RbKRhF6 (F-43m)

The starting structure is that of K2CoF6 (I4/mmm), with half of the K replaced by Rb and Co replaced by Rh in one ordered arrangement.

Structure relaxed by PBEsol in the program GPAW. Relaxed separately: the machine-learned potential SevenNet-l3i5.

Computing times, on virtual CPUs of a shared server
Method | k-points | One run
PBEsol (GPAW) | 7×7×7 | 2.7 min on 2 CPUs
r2SCAN (VASP) | 7×7×7 | not given
SevenNet-l3i5 | n/a | under 1 s on 1 CPU
One run is the wall time to compute the 9-atom cell from scratch, at fixed geometry with those k-points, plus any analysis of its bands, orbitals and charges, which differs between methods.

The density of states is a broadened average over interpolated bands, and can be 20% or more from the value at the Fermi level itself. PBEsol often misses the gap of magnetic compounds like this one. The spins were started parallel, and another order may lie lower. The k-mesh alone can make changes of about 3% in the density of states, so its trend here is hardly resolved.

Property | Method and value
Formation energy (eV/atom) | PBEsol gives −2.178, SevenNet-l3i5 gives −2.253
Spin moment per atom (μB) | PBEsol gives 0.11
Volume per atom (Å³) | PBEsol gives 16.48, SevenNet-l3i5 gives 18.13
Bulk modulus (GPa) | SevenNet-l3i5 gives 14
Density of states at E_F (states/eV per atom) | PBEsol gives 0.80

It has no band gap in PBEsol, and the states at the Fermi level are mainly Rh d and F p.

At 0 K, SevenNet-l3i5 finds a vibration that is very soft or unstable.

The crystal is cubic, F-43m (No. 216), with a = 8.404 Å. Its sites are F 24f (0, 0, 0.229); K 4c (1/4, 1/4, 1/4); Rb 4d (1/4, 1/4, 3/4); Rh 4a (0, 0, 0).